Orthorhombic Hf3TiSn2 from first principles

Hf3TiSn2 was built from Hf2Ge (I4/mcm) by replacing 25% of the Hf by Ti in an ordered pattern, then replacing Ge by Sn.

How was it computed?
The geometry is from PBEsol (our DFT code, 420 eV cutoff) under symmetry constraints. Values from the machine-learned potential PET-OMat-S and r2SCAN (our DFT code) follow a separate relaxation.

Computing times, on virtual CPUs of a shared AMD EPYC server
Method | k-points | One run
PBEsol (our DFT code) | 8×8×8 | 75 s on 1 CPU
r2SCAN (our DFT code) | 8×8×8 | 69 s on 1 CPU
OFR2 (VASP) | 8×8×8 | not given
PET-OMat-S | n/a | under 1 s on 1 CPU
PBEsol+DMFT (w2dynamics) | 8×8×8 | not given
One run is the wall time to compute the 6-atom cell from scratch, at fixed geometry with those k-points, plus any analysis of its bands, orbitals and charges, which differs between methods. DMFT's k-points and times are for primitive cells, which can have fewer atoms, and one run covers its bands and all the iterations of its loop.

The density of states is a broadened average over interpolated bands, and can be 20% or more from the value at the Fermi level itself.

What does the calculation predict?
Property | Method and value
Formation energy (eV/atom) | PBEsol gives −0.295, PET-OMat-S gives −0.235, r2SCAN gives −0.279
Volume per atom (Å³) | PBEsol gives 20.92, PET-OMat-S gives 21.69, r2SCAN gives 21.41
Bulk modulus (GPa) | PBEsol gives 119, r2SCAN gives 118
Density of states at E_F (states/eV per atom) | PBEsol gives 0.42, r2SCAN gives 0.37
Shear modulus (GPa) | PBEsol gives 65, r2SCAN gives 63
Debye temperature from elasticity (K) | PBEsol gives 293, r2SCAN gives 291
Highest phonon at Γ (cm⁻¹) | PBEsol gives 274, PET-OMat-S gives 259, r2SCAN gives 270

It has no band gap in PBEsol, and the states at the Fermi level are mainly Hf d and Ti d. Dynamical mean-field theory (PBEsol+DMFT in w2dynamics; U = 3.7 eV and J = 0.57 eV on Ti d) describes the paramagnet at 600 K. Such results depend on U and J. The paramagnet is a Fermi liquid. It has a mass enhancement of 1.1 and no large unscreened d moment.

What is known of its stability?
At 0 K, PBEsol finds no imaginary vibration at the zone centre, though PET-OMat-S finds a vibration that is very soft or unstable.

Where are the atoms?
The crystal is orthorhombic, Fmm2 (No. 42), with a = 5.548 Å, b = 9.359 Å, c = 9.668 Å. Its sites are Sn 8b (1/4, 1/4, 0.254); Ti 4a (0, 0, 0.850); Hf 4a (0, 0, 0.138), 8c (0, 0.347, 0.002).